Relaxed structures: GaAl4As4Sb

Films of GaAl4As4Sb with (11-20) faces were cut to different thicknesses. Each has the bulk's composition, and bare surfaces. Indices refer to the conventional cell of the ordered crystal (R3m). The in-plane lattice was held at the bulk's, and all atoms relaxed.

GaAl4As4Sb (R3m), relaxed in PBE (VASP):
{"group": "R3m", "cell": {"a": 4.127, "c": 50.596}, "sites": [["Al", "3a", 0, 0, 0.0037], ["Al", "3a", 0, 0, 0.1983], ["Al", "3a", 0, 0, 0.4016], ["Al", "3a", 0, 0, 0.5966], ["As", "3a", 0, 0, 0.0527], ["As", "3a", 0, 0, 0.2475], ["As", "3a", 0, 0, 0.4507], ["As", "3a", 0, 0, 0.8494], ["Ga", "3a", 0, 0, 0.8001], ["Sb", "3a", 0, 0, 0.6495]]}

The (11-20) surface of GaAl4As4Sb (R3m), 4.1 Å film, relaxed in PBE (VASP):
20
Lattice="17.0392 0.0013 0 -0.9997 7.0764 0 0 0 15.0658" pbc="T T F"
Sb 0.162 5.825 6.005
As 11.187 0.153 6.325
As 4.208 1.707 6.329
As 14.164 2.897 6.321
As 7.18 4.488 6.327
Al 2.416 6.632 7.235
Al 13.35 0.793 7.312
Al 6.366 2.377 7.293
Al 16.304 3.642 7.284
Ga 9.369 5.105 7.275
Al 16.804 0.104 7.783
Ga 9.871 1.566 7.791
Al 2.916 3.094 7.831
Al 12.849 4.331 7.756
Al 5.866 5.916 7.773
As 7.681 0.95 8.738
As 10.685 3.691 8.741
As 3.708 5.246 8.737
As 13.665 6.435 8.747
Sb 0.663 2.287 9.062

The (11-20) surface of GaAl4As4Sb (R3m), 6.2 Å film, relaxed in PBE (VASP):
30
Lattice="17.0392 0.0013 0 -0.9997 7.0764 0 0 0 17.1292" pbc="T T F"
Sb -0.025 6.088 6.056
As 11.001 0.352 6.307
As 4.127 1.799 6.32
As 13.896 3.157 6.321
As 7.021 4.62 6.328
Al 16.24 3.667 6.821
Ga 9.359 5.122 6.925
Al 2.475 6.579 6.921
Al 13.318 0.853 6.957
Al 6.432 2.316 6.967
As 7.705 0.906 8.565
Ga 10.216 1.244 8.564
Sb 0.678 2.301 8.566
Al 3.37 2.658 8.566
As 10.65 3.741 8.563
Al 13.143 4.026 8.564
As 3.722 5.177 8.566
Al 6.228 5.489 8.565
As 13.603 6.521 8.565
Al -0.92 6.764 8.565
Al 13.318 0.853 10.172
Al 6.432 2.316 10.162
Ga 9.36 5.122 10.202
Al 2.475 6.58 10.21
Al 16.24 3.667 10.31
As 11 0.352 10.82
As 4.128 1.799 10.812
As 13.894 3.157 10.808
As 7.022 4.619 10.801
Sb -0.026 6.089 11.075

The (11-20) surface of GaAl4As4Sb (R3m), 8.3 Å film, relaxed in PBE (VASP):
40
Lattice="17.0392 0.0013 0 -0.9997 7.0764 0 0 0 19.1927" pbc="T T F"
Sb 0.001 6.071 5.906
As 10.972 0.354 6.325
As 4.111 1.816 6.339
As 13.89 3.156 6.314
As 7.049 4.608 6.333
Al 16.205 3.746 6.888
Al 2.401 6.632 7.02
Al 13.249 0.901 7.079
Al 6.376 2.366 7.104
Ga 9.342 5.156 7.06
Al 16.034 6.87 8.289
Ga 10.122 1.312 8.479
Al 3.266 2.756 8.474
Al 13.108 4.101 8.472
Al 6.171 5.565 8.454
Sb 0.599 2.365 8.628
As 10.632 3.775 8.64
As 3.687 5.241 8.604
As 13.564 6.573 8.607
As 7.639 0.955 8.652
As 7.139 4.493 10.541
As 11.132 0.237 10.553
As 4.187 1.702 10.589
As 14.063 3.035 10.586
Sb 0.099 5.903 10.565
Al 13.608 0.562 10.721
Al 6.671 2.026 10.74
Ga 9.622 4.85 10.715
Al 2.766 6.294 10.719
Al 16.533 3.332 10.904
Ga 9.842 1.616 12.133
Al 12.749 4.439 12.113
Al 5.876 5.904 12.09
Al 2.901 3.094 12.173
Al 16.705 0.208 12.305
As 7.549 1.07 12.86
As 10.472 3.891 12.869
As 3.611 5.354 12.854
As 13.39 6.694 12.879
Sb 0.5 2.533 13.287
